Relaxed structures: Ga5P2As3

Films of Ga5P2As3 with (100) faces were cut to different thicknesses. Each has the bulk's composition, and bare surfaces. Indices refer to the conventional cell of the ordered crystal (Imm2). On the cubic axes of the simpler crystal in which P and As aren't told apart, (100) is of the type {110}. The in-plane lattice was held at the bulk's, and all atoms relaxed.

The (100) surface of Ga5P2As3 (Imm2), 3.9 Å film, relaxed in r2SCAN (VASP):
20
Lattice="5.5751 0 0 0 19.7387 0 0 0 14.9698" pbc="T T F"
As 3.974 2.002 6.195
As 3.978 9.869 6.246
As 3.974 17.737 6.195
P 3.967 5.929 6.391
P 3.967 13.81 6.391
Ga 2.999 0 7.165
Ga 2.983 3.981 7.186
Ga 3.01 7.873 7.236
Ga 3.01 11.866 7.236
Ga 2.983 15.757 7.186
Ga 0.222 1.996 7.734
Ga 0.222 17.743 7.734
Ga 0.196 5.888 7.784
Ga 0.211 9.869 7.805
Ga 0.196 13.851 7.784
P 1.179 3.94 8.579
P 1.179 15.798 8.579
As 1.191 0 8.724
As 1.187 7.868 8.775
As 1.187 11.871 8.775

The (100) surface of Ga5P2As3 (Imm2), 3.9 Å film, relaxed in PBEsol (VASP):
20
Lattice="5.5636 0 0 0 19.7001 0 0 0 14.9698" pbc="T T F"
As 3.96 2.002 6.169
As 3.965 9.85 6.244
As 3.96 17.699 6.169
P 3.956 5.921 6.379
P 3.956 13.779 6.379
Ga 2.996 0 7.162
Ga 2.982 3.975 7.194
Ga 2.982 15.725 7.194
Ga 3.007 7.856 7.259
Ga 3.007 11.844 7.259
Ga 0.225 1.994 7.711
Ga 0.225 17.706 7.711
Ga 0.2 5.875 7.776
Ga 0.214 9.85 7.808
Ga 0.2 13.825 7.776
P 1.174 3.929 8.59
P 1.174 15.771 8.59
As 1.183 0 8.726
As 1.179 7.849 8.801
As 1.179 11.852 8.801

The (100) surface of Ga5P2As3 (Imm2), 5.9 Å film, relaxed in r2SCAN (VASP):
30
Lattice="5.5751 0 0 0 19.7387 0 0 0 16.9396" pbc="T T F"
As 4.204 2.026 6.234
As 4.225 9.869 6.212
As 4.204 17.712 6.234
P 4.17 5.899 6.357
P 4.17 13.839 6.357
Ga 3.016 0 6.832
Ga 3.023 7.86 6.838
Ga 3.023 11.878 6.838
Ga 2.949 3.995 6.875
Ga 2.949 15.744 6.875
As 1.197 0 8.47
Ga 5.355 2.036 8.47
P 1.199 3.963 8.47
Ga 5.32 5.865 8.47
As 1.198 7.868 8.47
Ga 5.327 9.869 8.47
As 1.198 11.871 8.47
Ga 5.32 13.874 8.47
P 1.199 15.776 8.47
Ga 5.355 17.702 8.47
Ga 3.016 0 10.107
Ga 2.949 3.995 10.065
Ga 3.023 7.86 10.102
Ga 3.023 11.878 10.102
Ga 2.949 15.744 10.065
P 4.17 5.899 10.583
P 4.17 13.839 10.583
As 4.204 2.026 10.705
As 4.225 9.869 10.728
As 4.204 17.712 10.705

The (100) surface of Ga5P2As3 (Imm2), 5.9 Å film, relaxed in PBEsol (VASP):
30
Lattice="5.5636 0 0 0 19.7001 0 0 0 16.9396" pbc="T T F"
As 4.206 2.027 6.226
As 4.225 9.85 6.2
As 4.206 17.673 6.226
P 4.173 5.887 6.349
P 4.173 13.813 6.349
Ga 3.017 0 6.844
Ga 2.946 3.99 6.892
Ga 3.021 7.844 6.851
Ga 3.021 11.856 6.851
Ga 2.946 15.71 6.892
As 1.185 0 8.47
Ga 5.326 2.036 8.47
P 1.186 3.956 8.47
Ga 5.289 5.849 8.47
As 1.184 7.851 8.47
Ga 5.291 9.85 8.47
As 1.184 11.849 8.47
Ga 5.289 13.851 8.47
P 1.186 15.744 8.47
Ga 5.326 17.664 8.47
Ga 2.946 3.99 10.047
Ga 2.946 15.71 10.047
Ga 3.017 0 10.095
Ga 3.021 7.844 10.088
Ga 3.021 11.856 10.088
P 4.173 5.887 10.59
P 4.173 13.813 10.59
As 4.206 2.027 10.713
As 4.225 9.85 10.739
As 4.206 17.673 10.713

The (100) surface of Ga5P2As3 (Imm2), 7.9 Å film, relaxed in r2SCAN (VASP):
40
Lattice="5.5751 0 0 0 19.7387 0 0 0 18.9093" pbc="T T F"
As 4.2 2.04 6.193
As 4.227 9.869 6.201
As 4.2 17.699 6.193
P 4.178 5.901 6.365
P 4.178 13.838 6.365
Ga 3.087 0 6.895
Ga 3.077 7.864 6.938
Ga 3.077 11.875 6.938
Ga 2.998 3.997 6.975
Ga 2.998 15.742 6.975
Ga 5.461 2.029 8.318
Ga 5.461 17.709 8.318
Ga 5.403 5.871 8.386
Ga 5.439 9.869 8.354
Ga 5.403 13.867 8.386
As 1.268 0 8.481
P 1.251 3.967 8.517
As 1.265 7.863 8.527
As 1.265 11.876 8.527
P 1.251 15.772 8.517
As 4.052 2.006 10.382
P 4.039 5.902 10.393
As 4.055 9.869 10.429
P 4.039 13.836 10.393
As 4.052 17.732 10.382
Ga 2.615 3.998 10.524
Ga 2.615 15.741 10.524
Ga 2.652 0 10.555
Ga 2.673 7.84 10.591
Ga 2.673 11.899 10.591
Ga 0.21 5.872 11.934
Ga 0.21 13.866 11.934
Ga 0.29 2.006 11.972
Ga 0.299 9.869 12.014
Ga 0.29 17.733 11.972
P 1.391 3.969 12.544
P 1.391 15.77 12.544
As 1.44 0 12.709
As 1.413 7.83 12.716
As 1.413 11.909 12.716

The (100) surface of Ga5P2As3 (Imm2), 7.9 Å film, relaxed in PBEsol (VASP):
40
Lattice="5.5636 0 0 0 19.7001 0 0 0 18.9093" pbc="T T F"
As 4.199 2.04 6.185
As 4.221 9.85 6.191
As 4.199 17.66 6.185
P 4.179 5.89 6.358
P 4.179 13.81 6.358
Ga 3.093 0 6.913
Ga 2.999 3.993 6.995
Ga 3.077 7.847 6.96
Ga 3.077 11.853 6.96
Ga 2.999 15.707 6.995
Ga 5.444 2.027 8.317
Ga 5.444 17.673 8.317
Ga 5.382 5.856 8.389
Ga 5.417 9.85 8.35
Ga 5.382 13.844 8.389
As 1.261 0 8.487
P 1.243 3.96 8.524
As 1.254 7.846 8.537
As 1.254 11.855 8.537
P 1.243 15.74 8.524
As 4.036 2.005 10.372
P 4.025 5.89 10.385
As 4.043 9.85 10.422
P 4.025 13.81 10.385
As 4.036 17.696 10.372
Ga 2.6 3.994 10.521
Ga 2.6 15.706 10.521
Ga 2.635 0 10.559
Ga 2.662 7.823 10.592
Ga 2.662 11.877 10.592
Ga 0.295 2.003 11.949
Ga 0.217 5.857 11.915
Ga 0.217 13.843 11.915
Ga 0.295 17.697 11.949
Ga 0.311 9.85 11.996
P 1.397 3.96 12.551
P 1.397 15.74 12.551
As 1.439 0 12.719
As 1.417 7.81 12.724
As 1.417 11.89 12.724
